Relaxed structures: CCl3F3Ge

In CCl3F3Ge, every Cl atom was replaced by Br or I. Each began in the structure of CCl3F3Ge, and the atoms and the lattice relaxed within its symmetry.

CCl3F3Ge (C2/m), relaxed in r2SCAN+D3(BJ)-ATM (our DFT code):
{"group": "C2/m", "cell": {"a": 11.997, "b": 9.386, "c": 6.213, "beta": 93.0}, "sites": [["C", "4i", 0.1424, 0.5, 0.2475], ["Cl", "4i", 0.1648, 0, 0.3382], ["Cl", "8j", 0.1228, 0.1856, 0.8093], ["F", "4i", 0.1233, 0.5, 0.0325], ["F", "8j", 0.0936, 0.3844, 0.3267], ["Ge", "4i", 0.1927, 0, 0.6776]]}

CCl3F3Ge (C2/m), relaxed in LDA (SIESTA):
{"group": "C2/m", "cell": {"a": 11.51, "b": 8.659, "c": 5.991, "beta": 91.73}, "sites": [["C", "4i", 0.1415, 0.5, 0.2753], ["Cl", "4i", 0.145, 0, 0.3239], ["Cl", "8j", 0.1219, 0.2037, 0.8303], ["F", "4i", 0.1157, 0.5, 0.0527], ["F", "8j", 0.0932, 0.3737, 0.3645], ["Ge", "4i", 0.1866, 0, 0.6748]]}

CBr3F3Ge (C2/m), relaxed in rVV10 (our DFT code):
{"group": "C2/m", "cell": {"a": 12.268, "b": 9.367, "c": 6.594, "beta": 91.24}, "sites": [["Br", "4i", 0.1546, 0, 0.3257], ["Br", "8j", 0.1232, 0.2038, 0.8232], ["C", "4i", 0.1434, 0.5, 0.2804], ["F", "4i", 0.1181, 0.5, 0.077], ["F", "8j", 0.0971, 0.3825, 0.3629], ["Ge", "4i", 0.1909, 0, 0.6719]]}

CBr3F3Ge (C2/m), relaxed in r2SCAN+D3(BJ) (our DFT code):
{"group": "C2/m", "cell": {"a": 12.335, "b": 9.477, "c": 6.701, "beta": 90.9}, "sites": [["Br", "4i", 0.1558, 0, 0.3413], ["Br", "8j", 0.1246, 0.1978, 0.8214], ["C", "4i", 0.1466, 0.5, 0.281], ["F", "4i", 0.1216, 0.5, 0.0847], ["F", "8j", 0.1014, 0.3856, 0.362], ["Ge", "4i", 0.1911, 0, 0.6753]]}

CBr3F3Ge (C2/m), relaxed in r2SCAN+D3(BJ)-ATM (our DFT code):
{"group": "C2/m", "cell": {"a": 12.358, "b": 9.614, "c": 6.656, "beta": 91.6}, "sites": [["Br", "4i", 0.1605, 0, 0.3364], ["Br", "8j", 0.1242, 0.1951, 0.8167], ["C", "4i", 0.1461, 0.5, 0.2713], ["F", "4i", 0.1237, 0.5, 0.0722], ["F", "8j", 0.0999, 0.3872, 0.3498], ["Ge", "4i", 0.1924, 0, 0.6744]]}

CBr3F3Ge (C2/m), relaxed in LDA (SIESTA):
{"group": "C2/m", "cell": {"a": 11.819, "b": 8.836, "c": 6.415, "beta": 91.23}, "sites": [["Br", "4i", 0.1454, 0, 0.3202], ["Br", "8j", 0.1239, 0.2132, 0.8328], ["C", "4i", 0.1423, 0.5, 0.2922], ["F", "4i", 0.1126, 0.5, 0.0857], ["F", "8j", 0.0963, 0.3763, 0.3787], ["Ge", "4i", 0.1889, 0, 0.6702]]}

CI3F3Ge (C2/m), relaxed in HSE06+D3 (VASP):
{"group": "C2/m", "cell": {"a": 13.746, "b": 10.259, "c": 7.316, "beta": 95.72}, "sites": [["C", "4i", 0.1663, 0.5, 0.2554], ["F", "4i", 0.1467, 0.5, 0.0709], ["F", "8j", 0.1232, 0.3943, 0.3195], ["Ge", "4i", 0.1876, 0, 0.6689], ["I", "4i", 0.1652, 0, 0.3273], ["I", "8j", 0.1192, 0.2009, 0.7986]]}

CI3F3Ge (C2/m), relaxed in rVV10 (our DFT code):
{"group": "C2/m", "cell": {"a": 13.06, "b": 9.927, "c": 7.064, "beta": 93.6}, "sites": [["C", "4i", 0.1545, 0.5, 0.2748], ["F", "4i", 0.1308, 0.5, 0.0824], ["F", "8j", 0.1099, 0.3891, 0.3475], ["Ge", "4i", 0.1886, 0, 0.6642], ["I", "4i", 0.1569, 0, 0.3061], ["I", "8j", 0.1194, 0.2121, 0.8132]]}

CI3F3Ge (C2/m), relaxed in r2SCAN+D3(BJ) (our DFT code):
{"group": "C2/m", "cell": {"a": 13.576, "b": 10.072, "c": 7.134, "beta": 96.11}, "sites": [["C", "4i", 0.1672, 0.5, 0.2512], ["F", "4i", 0.1484, 0.5, 0.0617], ["F", "8j", 0.1235, 0.3924, 0.3156], ["Ge", "4i", 0.1849, 0, 0.6677], ["I", "4i", 0.1631, 0, 0.3165], ["I", "8j", 0.1165, 0.2056, 0.8013]]}

CI3F3Ge (C2/m), relaxed in r2SCAN+D3(BJ)-ATM (our DFT code):
{"group": "C2/m", "cell": {"a": 13.208, "b": 10.53, "c": 7.133, "beta": 101.46}, "sites": [["C", "4i", 0.1551, 0.5, 0.2081], ["F", "4i", 0.1396, 0.5, 0.0154], ["F", "8j", 0.1078, 0.397, 0.2607], ["Ge", "4i", 0.1919, 0, 0.672], ["I", "4i", 0.1797, 0, 0.3186], ["I", "8j", 0.1157, 0.1961, 0.7848]]}

CBr3F3Ge (C2/m), held on the lattice of CCl3F3Ge, relaxed in HSE06+D3 (VASP):
{"group": "C2/m", "cell": {"a": 12.13, "b": 9.457, "c": 6.396, "beta": 92.08}, "sites": [["Br", "4i", 0.1639, 0, 0.3185], ["Br", "8j", 0.1229, 0.1976, 0.8108], ["C", "4i", 0.1426, 0.5, 0.2674], ["F", "4i", 0.1208, 0.5, 0.0592], ["F", "8j", 0.0946, 0.3854, 0.3469], ["Ge", "4i", 0.1938, 0, 0.6689]]}

CBr3F3Ge (C2/m), held on the lattice of CCl3F3Ge, relaxed in rVV10 (our DFT code):
{"group": "C2/m", "cell": {"a": 11.959, "b": 9.199, "c": 6.152, "beta": 92.14}, "sites": [["Br", "4i", 0.1562, 0, 0.296], ["Br", "8j", 0.1207, 0.2088, 0.816], ["C", "4i", 0.1407, 0.5, 0.2698], ["F", "4i", 0.1171, 0.5, 0.05], ["F", "8j", 0.0919, 0.3805, 0.3541], ["Ge", "4i", 0.1909, 0, 0.6658]]}

CBr3F3Ge (C2/m), held on the lattice of CCl3F3Ge, relaxed in r2SCAN+D3(BJ) (our DFT code):
{"group": "C2/m", "cell": {"a": 11.968, "b": 9.348, "c": 6.204, "beta": 92.64}, "sites": [["Br", "4i", 0.1623, 0, 0.3061], ["Br", "8j", 0.1211, 0.2013, 0.8106], ["C", "4i", 0.1417, 0.5, 0.2619], ["F", "4i", 0.1201, 0.5, 0.0469], ["F", "8j", 0.0932, 0.3842, 0.3426], ["Ge", "4i", 0.1926, 0, 0.6683]]}

CBr3F3Ge (C2/m), held on the lattice of CCl3F3Ge, relaxed in r2SCAN+D3(BJ)-ATM (our DFT code):
{"group": "C2/m", "cell": {"a": 11.997, "b": 9.366, "c": 6.222, "beta": 92.6}, "sites": [["Br", "4i", 0.1624, 0, 0.3074], ["Br", "8j", 0.1212, 0.201, 0.811], ["C", "4i", 0.142, 0.5, 0.2619], ["F", "4i", 0.1204, 0.5, 0.0475], ["F", "8j", 0.0936, 0.3843, 0.3426], ["Ge", "4i", 0.1927, 0, 0.6687]]}

CBr3F3Ge (C2/m), held on the lattice of CCl3F3Ge, relaxed in LDA (SIESTA):
{"group": "C2/m", "cell": {"a": 11.513, "b": 8.663, "c": 5.982, "beta": 91.8}, "sites": [["Br", "4i", 0.1453, 0, 0.2911], ["Br", "8j", 0.1221, 0.219, 0.828], ["C", "4i", 0.1406, 0.5, 0.2842], ["F", "4i", 0.1127, 0.5, 0.0608], ["F", "8j", 0.092, 0.374, 0.3726], ["Ge", "4i", 0.1878, 0, 0.6643]]}
